Relaxed structures: Ta3WMo8

One point defect at a time was put into Ta3WMo8: Mo vacancy (site 7 of 8); Ta vacancy (site 1 of 3); Ta vacancy (site 2 of 3). The perfect cell has 24 atoms. Its lattice was held, and the atoms relaxed.

Ta3WMo8 (P1), relaxed in r2SCAN:
24
Lattice="-3.3427 -6.068 -0.0054 2.8873 -2.4195 6.0395 -4.3548 3.6541 6.0414" pbc="T T T"
Mo -1.889 -3.945 0.995
Mo -0.487 -1.823 2.002
Mo -2.39 -5.777 2.987
Ta -3.377 -2.73 3.008
Ta -6.201 -3.668 3.996
Ta -0.909 -3.671 3.997
Mo -1.916 -0.594 4.016
Mo -3.824 -4.576 5.024
W -4.832 -1.488 5.043
W 0.46 -1.491 5.044
Ta -0.455 -8.486 6.033
Mo -1.428 -5.472 6.043
Ta -2.405 -2.415 6.036
Mo -3.378 0.598 6.046
Mo -5.263 -3.323 7.022
Mo 0.03 -3.326 7.023
Mo -0.952 -0.294 7.038
Mo -2.892 -4.24 8.039
Mo -3.855 -1.22 8.028
Mo 1.437 -1.223 8.03
Mo -1.452 -2.126 9.03
Ta -2.439 0.921 9.052
Mo -4.321 -3.011 10.054
Mo -2.886 -0.924 11.067

Ta3WMo8 (P1), relaxed in PBEsol:
24
Lattice="-3.3213 -6.0308 -0.0056 2.8678 -2.404 6.0034 -4.3242 3.6304 6.0046" pbc="T T T"
Mo -1.878 -3.921 0.988
Mo -0.482 -1.812 1.989
Mo -2.373 -5.741 2.971
Ta -3.352 -2.714 2.987
Ta -0.908 -3.648 3.975
Mo -1.902 -0.591 3.991
Ta -2.843 2.385 3.978
Mo -3.801 -4.547 4.994
W -4.796 -1.481 5.01
W 0.46 -1.483 5.012
Mo -1.42 -5.438 6.004
Ta -7.644 -2.4 6
Ta -2.387 -2.402 6.002
Mo -3.355 0.595 6.008
Mo -5.228 -3.304 6.982
Mo 0.028 -3.306 6.984
Mo -0.946 -0.292 6.994
Mo -2.871 -4.214 7.99
Mo -3.829 -1.212 7.981
Mo 1.428 -1.214 7.983
Mo -1.441 -2.112 8.978
Ta -2.42 0.915 8.994
Mo -4.291 -2.993 9.993
Mo -2.868 -0.918 11.001

A neutral Mo vacancy (site 7 of 8) in Ta3WMo8 (P1), 24-atom cell, relaxed in r2SCAN:
23
Lattice="-3.3427 -6.068 -0.0054 2.8873 -2.4195 6.0395 -4.3548 3.6541 6.0414" pbc="T T T"
Ta -0.016 -0.053 0.061
Mo -1.884 -3.945 1.011
Mo -1.454 1.179 2.003
Mo -2.394 -5.782 2.978
Ta -3.378 -2.721 3.004
Ta -0.883 -3.626 3.935
Mo -1.908 -0.59 4.016
Ta -2.864 2.403 4.014
Mo -3.806 -4.582 5.013
W -4.839 -1.479 5.05
W 0.467 -1.48 5.065
Mo -1.41 -5.472 6.043
Ta -2.393 -2.42 6.022
Mo -3.371 0.596 6.045
Mo -5.255 -3.325 7.01
Mo 0.036 -3.346 7.015
Mo -0.96 -0.289 7.053
Mo -2.897 -4.246 8.044
Mo -3.845 -1.229 8.019
Mo -1.452 -2.119 9.026
Ta -2.495 0.963 9.037
Mo -4.332 -3.015 10.06
Mo -2.894 -0.926 11.064

A neutral Mo vacancy (site 7 of 8) in Ta3WMo8 (P1), 24-atom cell, relaxed in PBEsol:
23
Lattice="-3.3213 -6.0308 -0.0056 2.8678 -2.404 6.0034 -4.3242 3.6304 6.0046" pbc="T T T"
Ta -0.015 -0.055 0.065
Mo -1.874 -3.922 1
Mo -1.444 1.175 1.993
Mo -2.376 -5.744 2.963
Ta -3.351 -2.703 2.981
Ta -0.882 -3.606 3.913
Mo -1.895 -0.585 3.992
Ta -2.849 2.39 3.991
Mo -3.784 -4.552 4.982
W -4.803 -1.473 5.018
W 0.467 -1.472 5.032
Mo -1.403 -5.438 6.005
Ta -2.374 -2.408 5.987
Mo -3.349 0.591 6.003
Mo -5.22 -3.306 6.972
Mo 0.036 -3.324 6.975
Mo -0.953 -0.287 7.008
Mo -2.875 -4.22 7.995
Mo -3.818 -1.223 7.971
Mo -1.441 -2.106 8.974
Ta -2.477 0.955 8.98
Mo -4.302 -2.998 9.998
Mo -2.877 -0.92 10.998

A neutral Ta vacancy (site 1 of 3) in Ta3WMo8 (P1), 24-atom cell, relaxed in r2SCAN (doubtful: the result may have an error that comes from the set-up or the analysis):
23
Lattice="-3.3427 -6.068 -0.0054 2.8873 -2.4195 6.0395 -4.3548 3.6541 6.0414" pbc="T T T"
Mo -1.91 -3.977 0.96
Mo -0.477 -1.797 1.965
Mo -2.399 -5.779 2.963
Ta -3.384 -2.745 2.989
Ta -0.9 -3.668 3.993
Mo -1.916 -0.584 4.004
Ta -6.25 -3.627 4.069
Mo -3.838 -4.574 5.024
W -4.844 -1.485 5.052
W 0.492 -1.501 5.053
Mo -1.427 -5.498 6.022
Ta -2.396 -2.418 6.039
Mo -3.379 0.6 6.064
Mo -5.287 -3.306 7.011
Mo 0.066 -3.319 7.013
Mo -0.935 -0.296 7.043
Mo -3.864 -1.233 8.032
Mo 1.464 -1.25 7.995
Mo -2.893 -4.246 8.057
Ta -2.452 0.936 9.04
Mo -1.444 -2.112 9.053
Mo -4.327 -3.025 10.088
Mo -2.871 -0.91 11.091

A neutral Ta vacancy (site 1 of 3) in Ta3WMo8 (P1), 24-atom cell, relaxed in PBEsol (doubtful: the result may have an error that comes from the set-up or the analysis):
23
Lattice="-3.3213 -6.0308 -0.0056 2.8678 -2.404 6.0034 -4.3242 3.6304 6.0046" pbc="T T T"
Mo -1.898 -3.952 0.955
Mo -0.471 -1.789 1.95
Mo -2.383 -5.743 2.948
Ta -3.357 -2.727 2.969
Ta -0.899 -3.643 3.971
Mo -1.899 -0.582 3.979
Ta -2.887 2.422 4.046
Mo -3.814 -4.545 4.995
W -4.806 -1.479 5.019
W 0.494 -1.493 5.02
Mo -1.417 -5.462 5.987
Ta -2.38 -2.405 6.003
Mo -3.357 0.597 6.023
Mo -5.256 -3.289 6.973
Mo 0.06 -3.3 6.975
Mo -0.93 -0.295 6.998
Mo -2.874 -4.218 8.007
Mo -3.838 -1.225 7.984
Mo 1.452 -1.239 7.954
Mo -1.434 -2.1 9
Ta -2.429 0.929 8.986
Mo -4.296 -3.002 10.025
Mo -2.856 -0.907 11.023

A neutral Ta vacancy (site 2 of 3) in Ta3WMo8 (P1), 24-atom cell, relaxed in r2SCAN (doubtful: the result may have an error that comes from the set-up or the analysis):
23
Lattice="-3.3427 -6.068 -0.0054 2.8873 -2.4195 6.0395 -4.3548 3.6541 6.0414" pbc="T T T"
Mo -1.896 -3.963 0.983
Mo -0.493 -1.814 1.986
Mo -2.409 -5.783 2.984
Ta -3.414 -2.735 3.013
Ta -0.915 -3.656 3.989
Mo -1.932 -0.559 4.035
Mo -3.859 -4.554 5.017
W -4.862 -1.505 5.023
W 0.484 -1.495 5.037
Ta -7.635 -2.457 5.969
Ta -2.414 -2.418 6.041
Mo -3.367 0.626 6.029
Mo -1.432 -5.482 6.052
Mo -5.254 -3.345 7.02
Mo 0.036 -3.314 7.04
Mo -0.933 -0.299 7.043
Mo -3.85 -1.203 8.026
Mo -2.911 -4.253 8.07
Mo 1.395 -1.211 8.052
Mo -1.431 -2.093 9.068
Ta -2.369 0.886 9.078
Mo -4.323 -2.995 10.037
Mo -2.878 -0.94 11.069

A neutral Ta vacancy (site 2 of 3) in Ta3WMo8 (P1), 24-atom cell, relaxed in PBEsol (doubtful: the result may have an error that comes from the set-up or the analysis):
23
Lattice="-3.3213 -6.0308 -0.0056 2.8678 -2.404 6.0034 -4.3242 3.6304 6.0046" pbc="T T T"
Mo -1.885 -3.937 0.976
Mo -0.485 -1.805 1.974
Mo -2.39 -5.746 2.969
Ta -3.389 -2.72 2.992
Ta -0.913 -3.633 3.968
Mo -1.918 -0.559 4.007
Mo -3.839 -4.527 4.988
W -4.823 -1.495 4.993
W 0.481 -1.487 5.004
Ta -7.588 -2.441 5.942
Mo -1.427 -5.445 6.013
Ta -2.397 -2.405 6.005
Mo -3.344 0.617 5.989
Mo -5.221 -3.324 6.981
Mo 0.032 -3.296 7.001
Mo -0.928 -0.298 6.997
Mo -2.889 -4.222 8.018
Mo -3.823 -1.196 7.98
Mo 1.391 -1.207 8.002
Mo -1.421 -2.083 9.013
Ta -2.346 0.88 9.018
Mo -4.293 -2.977 9.979
Mo -2.863 -0.932 11.003
